Relaxed structures: GeO2

In GeO2, every Ge atom was replaced by Ti or Zr. Each began in the structure of GeO2, and the atoms and the lattice relaxed within its symmetry.

GeO2 (Pa-3), relaxed in r2SCAN+D3(BJ)-ATM (our DFT code):
{"group": "Pa-3", "cell": {"a": 4.686}, "sites": [["Ge", "4a", 0, 0, 0], ["O", "8c", 0.1562, 0.6562, 0.8438]]}

GeO2 (Pa-3), relaxed in mBEEF (VASP):
{"group": "Pa-3", "cell": {"a": 4.685}, "sites": [["Ge", "4a", 0, 0, 0], ["O", "8c", 0.1566, 0.6566, 0.8434]]}

TiO2 (Pa-3), unstable to distortion according to a learned potential, relaxed in r2SCAN+D3(BJ)-ATM (our DFT code):
{"group": "Pa-3", "cell": {"a": 4.849}, "sites": [["O", "8c", 0.1593, 0.6593, 0.8407], ["Ti", "4a", 0, 0, 0]]}

TiO2 (Pa-3), unstable to distortion according to a learned potential, relaxed in mBEEF (VASP):
{"group": "Pa-3", "cell": {"a": 4.865}, "sites": [["O", "8c", 0.1596, 0.6596, 0.8404], ["Ti", "4a", 0, 0, 0]]}

ZrO2 (Fm-3m), unstable to distortion according to a learned potential, relaxed in r2SCAN+D3(BJ)-ATM (our DFT code):
{"group": "Fm-3m", "cell": {"a": 5.081}, "sites": [["O", "8c", 0.25, 0.25, 0.25], ["Zr", "4a", 0, 0, 0]]}

ZrO2 (Fm-3m), unstable to distortion according to a learned potential, relaxed in mBEEF (VASP):
{"group": "Fm-3m", "cell": {"a": 5.09}, "sites": [["O", "8c", 0.25, 0.25, 0.25], ["Zr", "4a", 0, 0, 0]]}

TiO2 (Pa-3), held on the lattice of GeO2, relaxed in r2SCAN (our DFT code):
{"group": "Pa-3", "cell": {"a": 4.694}, "sites": [["O", "8c", 0.1561, 0.6561, 0.8439], ["Ti", "4a", 0, 0, 0]]}

TiO2 (Pa-3), held on the lattice of GeO2, relaxed in PBEsol (our DFT code):
{"group": "Pa-3", "cell": {"a": 4.711}, "sites": [["O", "8c", 0.1562, 0.6562, 0.8438], ["Ti", "4a", 0, 0, 0]]}

TiO2 (Pa-3), held on the lattice of GeO2, relaxed in r2SCAN+D3(BJ)-ATM (our DFT code):
{"group": "Pa-3", "cell": {"a": 4.686}, "sites": [["O", "8c", 0.1559, 0.6559, 0.8441], ["Ti", "4a", 0, 0, 0]]}

TiO2 (Pa-3), held on the lattice of GeO2, relaxed in mBEEF (VASP):
{"group": "Pa-3", "cell": {"a": 4.685}, "sites": [["O", "8c", 0.1562, 0.6562, 0.8438], ["Ti", "4a", 0, 0, 0]]}
